Rb3V2O2F7 (C2/c)

The starting structure is that of Cs3V2O2F7 (C2/c), with Cs replaced by Rb.

VASP relaxed the atoms and the lattice in PBE+U, with PBE PAW potentials (O, F, V_pv, Rb_sv), a 520 eV cutoff, Gaussian smearing of 0.05 eV, U = 3.25 eV on V d and 4×4×2 k-points along the computed cell's own vectors. r2SCAN was run once at that geometry, with no U, from the same starting spins. The spins are collinear and spin–orbit coupling is left out, so no moment has an orbital part. An atom's moment is the part within a sphere round it, so the atoms' moments needn't add up to the cell's. In a test, such moments on V to Ni lay typically 0.2 to 0.4 μB from measured ordered moments. In a test, a search of spin orders like the one below ended with antiparallel spins for three in four known antiferromagnets, and with parallel ones for seven in eight ferromagnets.

Computing times, on virtual CPUs of a shared Intel Xeon server
Method | k-points | Work | Runs | Total CPU time
PBE+U (VASP) | 4×4×2 | 1 cell of 28 atoms, relaxed | 4 | 5.3 h
r2SCAN (VASP) | 4×4×2 | 1 cell of 28 atoms, fixed geometry | 1 | 3.2 h
A total includes any relaxation, mostly from another method's geometry, and further runs for band edges, spin states, other properties or references, whose cells and meshes can differ.

The PBE+U formation energy is against the pure elements, each relaxed by the same method but with no U on V. It includes the fitted corrections of Wang et al. (2021) that the Materials Project uses: −0.687 eV for each O, −0.462 eV for each F and −1.700 eV for each V. In a test on known compounds, such values lay typically 0.05 eV per atom from measured enthalpies, and over 0.18 in one case of ten. It doesn't show whether the crystal is stable against other compounds.

The crystal is monoclinic (C2/c). Its 28-atom cell in JSON:
{"lattice_angstrom": [[3.0839, -5.3209, -0.0024], [3.0839, 5.3209, -0.0024], [-0.1616, 0.0, 15.0453]], "species": ["O", "O", "O", "O", "F", "F", "F", "F", "F", "F", "F", "F", "F", "F", "F", "F", "F", "F", "V", "V", "V", "V", "Rb", "Rb", "Rb", "Rb", "Rb", "Rb"], "fractional": [[0.71, 0.856, 0.4056], [0.29, 0.144, 0.5944], [0.856, 0.71, 0.9056], [0.144, 0.29, 0.0944], [0.7215, 0.8714, 0.7537], [0.1286, 0.2785, 0.7463], [0.1339, 0.8661, 0.75], [0.2785, 0.1286, 0.2463], [0.8714, 0.7215, 0.2537], [0.8661, 0.1339, 0.25], [0.1732, 0.3082, 0.4023], [0.1693, 0.8544, 0.4058], [0.8268, 0.6918, 0.5977], [0.8307, 0.1456, 0.5942], [0.3082, 0.1732, 0.9023], [0.8544, 0.1693, 0.9058], [0.6918, 0.8268, 0.0977], [0.1456, 0.8307, 0.0942], [0.0184, 0.024, 0.1499], [0.9816, 0.976, 0.8501], [0.024, 0.0184, 0.6499], [0.976, 0.9816, 0.3501], [0.3339, 0.6661, 0.25], [0.6661, 0.3339, 0.75], [0.33, 0.6608, 0.9416], [0.67, 0.3392, 0.0584], [0.6608, 0.33, 0.4416], [0.3392, 0.67, 0.5584]]}

Spin moments in μB, in the same order of atoms:
PBE+U: −0.11 −0.11 −0.11 −0.11 0.00 0.00 0.00 0.00 0.00 0.00 0.01 0.01 0.01 0.01 0.01 0.01 0.01 0.01 1.06 1.06 1.06 1.06 0.00 0.00 0.00 0.00 0.00 0.00
r2SCAN: −0.13 −0.13 −0.13 −0.13 0.01 0.01 0.01 0.01 0.01 0.01 0.02 0.02 0.02 0.02 0.02 0.02 0.02 0.02 1.05 1.05 1.05 1.05 0.00 0.00 0.00 0.00 0.00 0.00

Net spin moment of the 28-atom cell: PBE+U gives 4.00 μB, r2SCAN gives 4.00 μB
Formation energy: PBE+U gives −3.007 eV/atom
Volume: PBE+U gives 17.63 Å³ per atom

In PBE+U the state given has parallel spins, and a gap at the computed k-points. Its spins started with sizes of 3 μB on V. The crystal was first relaxed from a start with parallel spins, and two other patterns of signs were then tried at that geometry. The first state is the one given. The nearest other had antiparallel spins that cancel, and lay within 1 meV per atom of V of it, above or below. So small a difference leaves the true order open. The relaxation kept the symmetry of the atoms and their starting spins. Any distortions of under 0.02 Å were then averaged out.